Relaxed structures: NaH2I

In NaH2I, every Na atom was replaced by Li, K, Rb or Cs. Each began in the structure of NaH2I, and the atoms and the lattice relaxed within its symmetry.

NaH2I (P21/m), relaxed in r2SCAN+D3(BJ) (our DFT code) (doubtful):
{"group": "P2_1/m", "cell": {"a": 4.431, "b": 4.46, "c": 9.467, "beta": 91.66}, "sites": [["H", "4f", 0.2265, 0.1665, 0.0784], ["I", "2e", 0.2617, 0.25, 0.6823], ["Na", "2e", 0.2402, 0.25, 0.3489]]}

NaH2I (P21/m), relaxed in rVV10 (our DFT code):
{"group": "P2_1/m", "cell": {"a": 4.45, "b": 4.484, "c": 9.36, "beta": 92.41}, "sites": [["H", "4f", 0.2222, 0.1662, 0.0747], ["I", "2e", 0.2662, 0.25, 0.6864], ["Na", "2e", 0.2367, 0.25, 0.3469]]}

NaH2I (P21/m), relaxed in PBEsol+D3 (GPAW):
{"group": "P2_1/m", "cell": {"a": 4.365, "b": 4.408, "c": 9.068, "beta": 95.12}, "sites": [["H", "4f", 0.1986, 0.1632, 0.0726], ["I", "2e", 0.285, 0.25, 0.6921], ["Na", "2e", 0.2221, 0.25, 0.347]]}

NaH2I (P21/m), relaxed in r2SCAN+D4 (our DFT code):
{"group": "P2_1/m", "cell": {"a": 4.452, "b": 4.483, "c": 9.616, "beta": 91.22}, "sites": [["H", "4f", 0.2313, 0.1669, 0.0802], ["I", "2e", 0.2585, 0.25, 0.6792], ["Na", "2e", 0.2428, 0.25, 0.3497]]}

NaH2I (P21/m), relaxed in SCAN+rVV10 (VASP):
{"group": "P2_1/m", "cell": {"a": 4.417, "b": 4.45, "c": 9.439, "beta": 91.92}, "sites": [["H", "4f", 0.225, 0.1661, 0.0786], ["I", "2e", 0.2691, 0.25, 0.6816], ["Na", "2e", 0.2296, 0.25, 0.3474]]}

NaH2I (P21/m), relaxed in PBEsol+D3(BJ) (SIESTA):
{"group": "P2_1/m", "cell": {"a": 4.322, "b": 4.385, "c": 8.988, "beta": 96.46}, "sites": [["H", "4f", 0.1937, 0.1596, 0.0716], ["I", "2e", 0.2935, 0.25, 0.6958], ["Na", "2e", 0.2161, 0.25, 0.3484]]}

LiH2I (P21/m), relaxed in r2SCAN+D3(BJ) (our DFT code) (doubtful):
{"group": "P2_1/m", "cell": {"a": 4.125, "b": 4.146, "c": 9.023, "beta": 90.77}, "sites": [["H", "4f", 0.2386, 0.16, 0.0866], ["I", "2e", 0.2553, 0.25, 0.6762], ["Li", "2e", 0.2456, 0.25, 0.3606]]}

LiH2I (P21/m), relaxed in rVV10 (our DFT code):
{"group": "P2_1/m", "cell": {"a": 4.157, "b": 4.176, "c": 8.843, "beta": 91.27}, "sites": [["H", "4f", 0.2328, 0.1599, 0.087], ["I", "2e", 0.2585, 0.25, 0.6802], ["Li", "2e", 0.2432, 0.25, 0.3551]]}

KH2I (P21/m), unstable to distortion according to a learned potential, relaxed in r2SCAN+D3(BJ) (our DFT code) (doubtful):
{"group": "P2_1/m", "cell": {"a": 4.866, "b": 4.989, "c": 9.286, "beta": 96.34}, "sites": [["H", "4f", 0.1703, 0.1754, 0.9669], ["I", "2e", 0.291, 0.75, 0.6932], ["K", "2e", 0.2109, 0.75, 0.3144]]}

KH2I (P21/m), unstable to distortion according to a learned potential, relaxed in rVV10 (our DFT code):
{"group": "P2_1/m", "cell": {"a": 4.867, "b": 4.985, "c": 8.965, "beta": 96.18}, "sites": [["H", "4f", 0.164, 0.1747, 0.9701], ["I", "2e", 0.29, 0.75, 0.7003], ["K", "2e", 0.2135, 0.75, 0.309]]}

KH2I (P21/m), unstable to distortion according to a learned potential, relaxed in SCAN+rVV10 (VASP):
{"group": "P2_1/m", "cell": {"a": 4.852, "b": 4.976, "c": 9.229, "beta": 96.58}, "sites": [["H", "4f", 0.1686, 0.175, 0.9661], ["I", "2e", 0.2912, 0.75, 0.6937], ["K", "2e", 0.2107, 0.75, 0.3137]]}

KH2I (P21/m), unstable to distortion according to a learned potential, relaxed in HSE06+D3 (VASP):
{"group": "P2_1/m", "cell": {"a": 4.908, "b": 5.007, "c": 9.457, "beta": 96.86}, "sites": [["H", "4f", 0.1699, 0.1755, 0.9669], ["I", "2e", 0.2955, 0.75, 0.6939], ["K", "2e", 0.2084, 0.75, 0.3185]]}

RbH2I (Pmmn), unstable to distortion according to a learned potential, relaxed in r2SCAN+D3(BJ) (our DFT code) (doubtful):
{"group": "Pmmn", "origin": 2, "cell": {"a": 5.095, "b": 5.413, "c": 7.903}, "sites": [["H", "4e", 0.25, 0.1811, 0.0348], ["I", "2b", 0.25, 0.75, 0.2835], ["Rb", "2b", 0.25, 0.75, 0.7419]]}

RbH2I (Pmmn), unstable to distortion according to a learned potential, relaxed in rVV10 (our DFT code):
{"group": "Pmmn", "origin": 2, "cell": {"a": 5.08, "b": 5.429, "c": 7.76}, "sites": [["H", "4e", 0.25, 0.1806, 0.0365], ["I", "2b", 0.25, 0.75, 0.2806], ["Rb", "2b", 0.25, 0.75, 0.7449]]}

RbH2I (Pmmn), unstable to distortion according to a learned potential, relaxed in SCAN+rVV10 (VASP):
{"group": "Pmmn", "origin": 2, "cell": {"a": 5.084, "b": 5.41, "c": 7.822}, "sites": [["H", "4e", 0.25, 0.1809, 0.0356], ["I", "2b", 0.25, 0.75, 0.2827], ["Rb", "2b", 0.25, 0.75, 0.7444]]}

CsH2I (Pmmn), relaxed in rVV10 (our DFT code):
{"group": "Pmmn", "origin": 2, "cell": {"a": 5.403, "b": 5.585, "c": 7.895}, "sites": [["Cs", "2b", 0.25, 0.75, 0.7494], ["H", "4e", 0.25, 0.1826, 0.0329], ["I", "2b", 0.25, 0.75, 0.2716]]}

CsH2I (Pmmn), relaxed in PBEsol+D3 (GPAW):
{"group": "Pmmn", "origin": 2, "cell": {"a": 5.376, "b": 5.585, "c": 7.835}, "sites": [["Cs", "2b", 0.25, 0.75, 0.747], ["H", "4e", 0.25, 0.1812, 0.0387], ["I", "2b", 0.25, 0.75, 0.2665]]}

CsH2I (Pmmn), relaxed in r2SCAN+D4 (our DFT code):
{"group": "Pmmn", "origin": 2, "cell": {"a": 5.47, "b": 5.653, "c": 8.025}, "sites": [["Cs", "2b", 0.25, 0.75, 0.748], ["H", "4e", 0.25, 0.184, 0.0332], ["I", "2b", 0.25, 0.75, 0.2718]]}

CsH2I (Pmmn), relaxed in SCAN+rVV10 (VASP):
{"group": "Pmmn", "origin": 2, "cell": {"a": 5.425, "b": 5.606, "c": 7.929}, "sites": [["Cs", "2b", 0.25, 0.75, 0.7503], ["H", "4e", 0.25, 0.1833, 0.0324], ["I", "2b", 0.25, 0.75, 0.272]]}

CsH2I (Pmmn), relaxed in HSE06+D3 (VASP):
{"group": "Pmmn", "origin": 2, "cell": {"a": 5.465, "b": 5.676, "c": 8.213}, "sites": [["Cs", "2b", 0.25, 0.75, 0.738], ["H", "4e", 0.25, 0.1842, 0.0349], ["I", "2b", 0.25, 0.75, 0.273]]}

CsH2I (Pmmn), relaxed in PBEsol+D3(BJ) (SIESTA):
{"group": "Pmmn", "origin": 2, "cell": {"a": 5.197, "b": 5.428, "c": 7.605}, "sites": [["Cs", "2b", 0.25, 0.75, 0.7442], ["H", "4e", 0.25, 0.1764, 0.0406], ["I", "2b", 0.25, 0.75, 0.2636]]}
